Crystal record: BaGeP2Se8 (C2/m)

This crystal was derived from BaGeP2O8 (C2/m) by replacing O by Se.

How was it computed?
Structure relaxed by PBEsol in our DFT code. Relaxed separately: TM (VASP) and AM05 (VASP).

Computing times, on virtual CPUs of a shared AMD EPYC server
Method | k-points | One run
PBEsol (our DFT code) | 6×6×4 | 87 s on 1 CPU
AM05 (VASP) | 6×6×4 | not given
TM (VASP) | 6×6×4 | not given
HSE06 (VASP) | 4×4×2 | not given
One run is the wall time to compute the 12-atom cell from scratch, at fixed geometry with those k-points, plus any analysis of its bands, orbitals and charges, which differs between methods.

An atom moved by 1.0 Å as the cell relaxed, so its bonds may not be those that it was built with. The cell's proportions changed by 46% as it relaxed. A machine-learned potential finds that this structure, once disturbed, distorts and gains at least 41 meV per atom. The formation energy's elemental references include orthorhombic P. TM is Tao and Mo's meta-GGA, which comes from an expansion of the density matrix. The density of states is a broadened average over interpolated bands, and can be 20% or more from the value at the Fermi level itself.

Where are the atoms?
Monoclinic, C2/m (No. 12), with a = 10.503 Å, b = 6.837 Å, c = 9.110 Å, β = 114.7°
Se 4i (0.2234, 0, 0.447), 4i (0.6638, 0, 0.132), 8j (0.4184, 0.243, 0.263)
P 4i (0.5843, 0, 0.321)
Ge 2c (0, 0, 1/2)
Ba 2a (0, 0, 0)

What is known of its stability?
At 0 K, PBEsol finds it unstable against strain.

What does the calculation predict?
Property | Method and value
Formation energy (eV/atom) | PBEsol gives −0.354, TM gives −0.374, AM05 gives −0.355
Volume per atom (Å³) | PBEsol gives 24.76, TM gives 25.09, AM05 gives 25.79
Density of states within 0.4 eV of E_F (states/eV per atom) | PBEsol gives 0.32, TM gives 0.27, AM05 gives 0.31
Highest phonon at Γ (cm⁻¹) | PBEsol gives 391

It has no band gap in PBEsol, and the states at the Fermi level are mainly Se p. r2SCAN in our DFT code has no result, as it relaxes the crystal to another structure. The hybrid HISS+SOC in our DFT code has no result, as it relaxes the crystal to another structure.